Relaxed structures: CoSbS

One point defect at a time was put into CoSbS: S-on-Co antisite; Sb-on-Co antisite; S-on-Sb antisite. The perfect cell has 24 atoms. Its lattice was held, and the atoms relaxed.

A neutral S-on-Co antisite in CoSbS (Pmn21), 24-atom cell, relaxed in PBEsol:
24
Lattice="0 4.7907 5.7533 0 -4.7907 5.7533 7.1627 -4.7907 0" pbc="T T T"
Sb 0 0.158 2.125
Co 5.337 -1.375 2.846
Co 1.827 -1.33 2.882
S 0 2.267 3.471
S 3.576 -2.557 3.666
S 0 -2.531 3.651
Sb 1.79 -4.965 5.016
Sb 5.18 -5.035 4.995
Sb 1.982 -0.244 4.995
Sb 5.372 -0.174 5.016
Co 0 -3.425 5.724
Co 3.55 -3.378 5.75
Co 3.612 1.413 5.75
S 0 1.037 5.786
S 5.388 -7.017 6.533
S 1.774 -2.226 6.533
S 5.154 -2.097 6.6
S 2.009 2.694 6.6
Sb 3.585 -4.596 7.879
Sb 3.577 0.195 7.879
Sb 0 0.124 8.082
Co 1.826 -1.375 8.599
Co 5.336 -1.33 8.635
S 3.587 -2.557 9.419

A neutral Sb-on-Co antisite in CoSbS (Pmn21), 24-atom cell, relaxed in PBEsol:
24
Lattice="0 4.7907 5.7533 0 -4.7907 5.7533 7.1627 -4.7907 0" pbc="T T T"
S 2.115 -2.078 0.856
Sb 0 0.06 2.124
Co 1.855 -1.393 2.875
Co 5.338 -1.381 2.87
S 0 2.282 3.326
S 0 -2.561 3.716
S 3.595 -2.595 3.677
Sb 5.159 -5.078 4.989
Sb 1.782 -4.938 4.997
Sb 2.004 -0.288 4.989
Sb 5.38 -0.147 4.997
Sb 0 1.461 5.692
Co 0 -3.441 5.782
Co 3.522 -3.408 5.762
Co 3.641 1.382 5.762
S 5.383 -7.023 6.551
S 1.779 -2.232 6.551
S 5.048 -2.078 6.609
Sb 3.585 -4.613 7.894
Sb 3.578 0.178 7.894
Sb 0 0.143 8.086
Co 1.825 -1.381 8.623
Co 5.308 -1.393 8.628
S 3.568 -2.595 9.43

A neutral S-on-Sb antisite in CoSbS (Pmn21), 24-atom cell, relaxed in PBEsol:
24
Lattice="0 4.7907 5.7533 0 -4.7907 5.7533 7.1627 -4.7907 0" pbc="T T T"
S 0 0.075 2.124
Co 1.669 -1.28 2.812
Co 5.377 -1.39 2.875
S 3.529 -2.543 3.649
S 0 -2.61 3.726
S 0 2.208 3.653
Sb 1.785 -4.978 5.032
Sb 5.381 -4.942 4.998
Sb 1.782 -0.151 4.998
Sb 5.378 -0.187 5.032
Co 3.568 -3.411 5.735
Co 0 1.391 5.719
Co 3.594 1.38 5.734
Co 0 -3.535 5.927
S 5.371 -2.218 6.524
S 1.791 2.573 6.524
S 5.375 -7.007 6.555
S 1.788 -2.216 6.555
Sb 3.572 -4.613 7.887
Sb 0 0.164 7.895
Sb 3.59 0.178 7.887
Co 1.786 -1.39 8.628
Co 5.494 -1.28 8.565
S 3.633 -2.543 9.402
